Relaxed structures: Ti4InC2P

In Ti4InC2P, every In atom was replaced by Mg, Ga or Cd. Each began in the structure of Ti4InC2P, and the atoms and the lattice relaxed within its symmetry.

Ti4InC2P (P-6m2), relaxed in BLYP (VASP):
{"group": "P-6m2", "cell": {"a": 3.218, "c": 12.982}, "sites": [["C", "2h", "1/3", "2/3", 0.2733], ["In", "1e", "2/3", "1/3", 0], ["P", "1b", 0, 0, 0.5], ["Ti", "2g", 0, 0, 0.1902], ["Ti", "2i", "2/3", "1/3", 0.3663]]}

Ti4InC2P (P-6m2), relaxed in r2SCAN+SOC (our DFT code):
{"group": "P-6m2", "cell": {"a": 3.159, "c": 12.801}, "sites": [["C", "2h", "1/3", "2/3", 0.2732], ["In", "1e", "2/3", "1/3", 0], ["P", "1b", 0, 0, 0.5], ["Ti", "2g", 0, 0, 0.1887], ["Ti", "2i", "2/3", "1/3", 0.3662]]}

Ti4InC2P (P-6m2), relaxed in OFR2 (VASP):
{"group": "P-6m2", "cell": {"a": 3.149, "c": 12.75}, "sites": [["C", "2h", "1/3", "2/3", 0.2727], ["In", "1e", "2/3", "1/3", 0], ["P", "1b", 0, 0, 0.5], ["Ti", "2g", 0, 0, 0.1874], ["Ti", "2i", "2/3", "1/3", 0.3658]]}

Ti4MgC2P (P-6m2), relaxed in PBEsol (our DFT code):
{"group": "P-6m2", "cell": {"a": 3.104, "c": 13.195}, "sites": [["C", "2h", "1/3", "2/3", 0.2785], ["Mg", "1e", "2/3", "1/3", 0], ["P", "1b", 0, 0, 0.5], ["Ti", "2g", 0, 0, 0.1964], ["Ti", "2i", "2/3", "1/3", 0.3684]]}

Ti4MgC2P (P-6m2), relaxed in BLYP (VASP):
{"group": "P-6m2", "cell": {"a": 3.191, "c": 13.336}, "sites": [["C", "2h", "1/3", "2/3", 0.2777], ["Mg", "1e", "2/3", "1/3", 0], ["P", "1b", 0, 0, 0.5], ["Ti", "2g", 0, 0, 0.1965], ["Ti", "2i", "2/3", "1/3", 0.369]]}

Ti4MgC2P (P-6m2), relaxed in r2SCAN+SOC (our DFT code):
{"group": "P-6m2", "cell": {"a": 3.139, "c": 13.231}, "sites": [["C", "2h", "1/3", "2/3", 0.2792], ["Mg", "1e", "2/3", "1/3", 0], ["P", "1b", 0, 0, 0.5], ["Ti", "2g", 0, 0, 0.1971], ["Ti", "2i", "2/3", "1/3", 0.3698]]}

Ti4MgC2P (P-6m2), relaxed in OFR2 (VASP):
{"group": "P-6m2", "cell": {"a": 3.127, "c": 13.168}, "sites": [["C", "2h", "1/3", "2/3", 0.2784], ["Mg", "1e", "2/3", "1/3", 0], ["P", "1b", 0, 0, 0.5], ["Ti", "2g", 0, 0, 0.1954], ["Ti", "2i", "2/3", "1/3", 0.3692]]}

Ti4MgC2P (P-6m2), relaxed in HSE06 (our DFT code):
{"group": "P-6m2", "cell": {"a": 3.117, "c": 13.2}, "sites": [["C", "2h", "1/3", "2/3", 0.2794], ["Mg", "1e", "2/3", "1/3", 0], ["P", "1b", 0, 0, 0.5], ["Ti", "2g", 0, 0, 0.1976], ["Ti", "2i", "2/3", "1/3", 0.3696]]}

Ti4MgC2P (P-6m2), relaxed in HISS (our DFT code):
{"group": "P-6m2", "cell": {"a": 3.107, "c": 13.164}, "sites": [["C", "2h", "1/3", "2/3", 0.2799], ["Mg", "1e", "2/3", "1/3", 0], ["P", "1b", 0, 0, 0.5], ["Ti", "2g", 0, 0, 0.1981], ["Ti", "2i", "2/3", "1/3", 0.3701]]}

Ti4GaC2P (P-6m2), relaxed in PBEsol (our DFT code):
{"group": "P-6m2", "cell": {"a": 3.091, "c": 12.383}, "sites": [["C", "2h", "1/3", "2/3", 0.2643], ["Ga", "1e", "2/3", "1/3", 0], ["P", "1b", 0, 0, 0.5], ["Ti", "2g", 0, 0, 0.1747], ["Ti", "2i", "2/3", "1/3", 0.3596]]}

Ti4GaC2P (P-6m2), relaxed in BLYP (VASP):
{"group": "P-6m2", "cell": {"a": 3.187, "c": 12.557}, "sites": [["C", "2h", "1/3", "2/3", 0.2649], ["Ga", "1e", "2/3", "1/3", 0], ["P", "1b", 0, 0, 0.5], ["Ti", "2g", 0, 0, 0.1763], ["Ti", "2i", "2/3", "1/3", 0.3609]]}

Ti4GaC2P (P-6m2), relaxed in r2SCAN+SOC (our DFT code):
{"group": "P-6m2", "cell": {"a": 3.129, "c": 12.39}, "sites": [["C", "2h", "1/3", "2/3", 0.2648], ["Ga", "1e", "2/3", "1/3", 0], ["P", "1b", 0, 0, 0.5], ["Ti", "2g", 0, 0, 0.1749], ["Ti", "2i", "2/3", "1/3", 0.3608]]}

Ti4GaC2P (P-6m2), relaxed in OFR2 (VASP):
{"group": "P-6m2", "cell": {"a": 3.12, "c": 12.343}, "sites": [["C", "2h", "1/3", "2/3", 0.2643], ["Ga", "1e", "2/3", "1/3", 0], ["P", "1b", 0, 0, 0.5], ["Ti", "2g", 0, 0, 0.1737], ["Ti", "2i", "2/3", "1/3", 0.3605]]}

Ti4GaC2P (P-6m2), relaxed in HSE06 (our DFT code):
{"group": "P-6m2", "cell": {"a": 3.108, "c": 12.38}, "sites": [["C", "2h", "1/3", "2/3", 0.2655], ["Ga", "1e", "2/3", "1/3", 0], ["P", "1b", 0, 0, 0.5], ["Ti", "2g", 0, 0, 0.1762], ["Ti", "2i", "2/3", "1/3", 0.3612]]}

Ti4GaC2P (P-6m2), relaxed in HISS (our DFT code):
{"group": "P-6m2", "cell": {"a": 3.098, "c": 12.312}, "sites": [["C", "2h", "1/3", "2/3", 0.2654], ["Ga", "1e", "2/3", "1/3", 0], ["P", "1b", 0, 0, 0.5], ["Ti", "2g", 0, 0, 0.1759], ["Ti", "2i", "2/3", "1/3", 0.3614]]}

Ti4CdC2P (P-6m2), relaxed in PBEsol (our DFT code):
{"group": "P-6m2", "cell": {"a": 3.1, "c": 12.898}, "sites": [["C", "2h", "1/3", "2/3", 0.2735], ["Cd", "1e", "2/3", "1/3", 0], ["P", "1b", 0, 0, 0.5], ["Ti", "2g", 0, 0, 0.1889], ["Ti", "2i", "2/3", "1/3", 0.3655]]}

Ti4CdC2P (P-6m2), relaxed in BLYP (VASP):
{"group": "P-6m2", "cell": {"a": 3.199, "c": 13.125}, "sites": [["C", "2h", "1/3", "2/3", 0.2747], ["Cd", "1e", "2/3", "1/3", 0], ["P", "1b", 0, 0, 0.5], ["Ti", "2g", 0, 0, 0.1921], ["Ti", "2i", "2/3", "1/3", 0.3674]]}

Ti4CdC2P (P-6m2), relaxed in r2SCAN+SOC (our DFT code):
{"group": "P-6m2", "cell": {"a": 3.138, "c": 12.937}, "sites": [["C", "2h", "1/3", "2/3", 0.2744], ["Cd", "1e", "2/3", "1/3", 0], ["P", "1b", 0, 0, 0.5], ["Ti", "2g", 0, 0, 0.19], ["Ti", "2i", "2/3", "1/3", 0.3671]]}

Ti4CdC2P (P-6m2), relaxed in OFR2 (VASP):
{"group": "P-6m2", "cell": {"a": 3.128, "c": 12.876}, "sites": [["C", "2h", "1/3", "2/3", 0.2737], ["Cd", "1e", "2/3", "1/3", 0], ["P", "1b", 0, 0, 0.5], ["Ti", "2g", 0, 0, 0.1885], ["Ti", "2i", "2/3", "1/3", 0.3666]]}

Ti4CdC2P (P-6m2), relaxed in HSE06 (our DFT code):
{"group": "P-6m2", "cell": {"a": 3.115, "c": 12.976}, "sites": [["C", "2h", "1/3", "2/3", 0.2755], ["Cd", "1e", "2/3", "1/3", 0], ["P", "1b", 0, 0, 0.5], ["Ti", "2g", 0, 0, 0.1921], ["Ti", "2i", "2/3", "1/3", 0.3675]]}

Ti4CdC2P (P-6m2), relaxed in HISS (our DFT code):
{"group": "P-6m2", "cell": {"a": 3.106, "c": 12.923}, "sites": [["C", "2h", "1/3", "2/3", 0.2758], ["Cd", "1e", "2/3", "1/3", 0], ["P", "1b", 0, 0, 0.5], ["Ti", "2g", 0, 0, 0.1922], ["Ti", "2i", "2/3", "1/3", 0.3679]]}

Ti4CdC2P (P-6m2), held on the lattice of Ti4InC2P, relaxed in r2SCAN (our DFT code):
{"group": "P-6m2", "cell": {"a": 3.159, "c": 12.804}, "sites": [["C", "2h", "1/3", "2/3", 0.274], ["Cd", "1e", "2/3", "1/3", 0], ["P", "1b", 0, 0, 0.5], ["Ti", "2g", 0, 0, 0.1894], ["Ti", "2i", "2/3", "1/3", 0.3672]]}

Ti4CdC2P (P-6m2), held on the lattice of Ti4InC2P, relaxed in PBEsol (our DFT code):
{"group": "P-6m2", "cell": {"a": 3.123, "c": 12.766}, "sites": [["C", "2h", "1/3", "2/3", 0.2732], ["Cd", "1e", "2/3", "1/3", 0], ["P", "1b", 0, 0, 0.5], ["Ti", "2g", 0, 0, 0.1885], ["Ti", "2i", "2/3", "1/3", 0.3658]]}

Ti4CdC2P (P-6m2), held on the lattice of Ti4InC2P, relaxed in BLYP (VASP):
{"group": "P-6m2", "cell": {"a": 3.218, "c": 12.983}, "sites": [["C", "2h", "1/3", "2/3", 0.2741], ["Cd", "1e", "2/3", "1/3", 0], ["P", "1b", 0, 0, 0.5], ["Ti", "2g", 0, 0, 0.1913], ["Ti", "2i", "2/3", "1/3", 0.3673]]}

Ti4CdC2P (P-6m2), held on the lattice of Ti4InC2P, relaxed in r2SCAN+SOC (our DFT code):
{"group": "P-6m2", "cell": {"a": 3.159, "c": 12.802}, "sites": [["C", "2h", "1/3", "2/3", 0.274], ["Cd", "1e", "2/3", "1/3", 0], ["P", "1b", 0, 0, 0.5], ["Ti", "2g", 0, 0, 0.1894], ["Ti", "2i", "2/3", "1/3", 0.3671]]}

Ti4CdC2P (P-6m2), held on the lattice of Ti4InC2P, relaxed in OFR2 (VASP):
{"group": "P-6m2", "cell": {"a": 3.149, "c": 12.751}, "sites": [["C", "2h", "1/3", "2/3", 0.2734], ["Cd", "1e", "2/3", "1/3", 0], ["P", "1b", 0, 0, 0.5], ["Ti", "2g", 0, 0, 0.188], ["Ti", "2i", "2/3", "1/3", 0.3667]]}

Ti4CdC2P (P-6m2), held on the lattice of Ti4InC2P, relaxed in HSE06 (our DFT code):
{"group": "P-6m2", "cell": {"a": 3.137, "c": 12.79}, "sites": [["C", "2h", "1/3", "2/3", 0.2748], ["Cd", "1e", "2/3", "1/3", 0], ["P", "1b", 0, 0, 0.5], ["Ti", "2g", 0, 0, 0.1908], ["Ti", "2i", "2/3", "1/3", 0.3673]]}

Ti4CdC2P (P-6m2), held on the lattice of Ti4InC2P, relaxed in HISS (our DFT code):
{"group": "P-6m2", "cell": {"a": 3.129, "c": 12.717}, "sites": [["C", "2h", "1/3", "2/3", 0.2753], ["Cd", "1e", "2/3", "1/3", 0], ["P", "1b", 0, 0, 0.5], ["Ti", "2g", 0, 0, 0.1911], ["Ti", "2i", "2/3", "1/3", 0.3686]]}
